Relaxed structures: TiSi

Films of TiSi with (010) faces were cut to different thicknesses. Each has the bulk's composition, and bare surfaces. The in-plane lattice was held at the bulk's, and all atoms relaxed.

The (010) surface of TiSi (Pnma), 7.2 Å film, relaxed in PBEsol (Quantum ESPRESSO):
16
Lattice="4.9633 0 0 0 6.4542 0 0 0 18.4315" pbc="T T F"
Si 3.014 0.237 6.401
Si 4.431 3.464 6.401
Ti 0.552 1.099 6.67
Ti 1.929 4.326 6.67
Ti 3.113 2.075 8.252
Si 0.722 2.937 8.336
Ti 4.332 5.302 8.252
Si 1.76 6.164 8.336
Si 3.203 0.29 10.096
Si 4.242 3.517 10.096
Ti 0.632 1.152 10.179
Ti 1.85 4.379 10.179
Ti 3.034 2.128 11.762
Ti 4.411 5.355 11.762
Si 0.533 2.99 12.03
Si 1.949 6.217 12.03
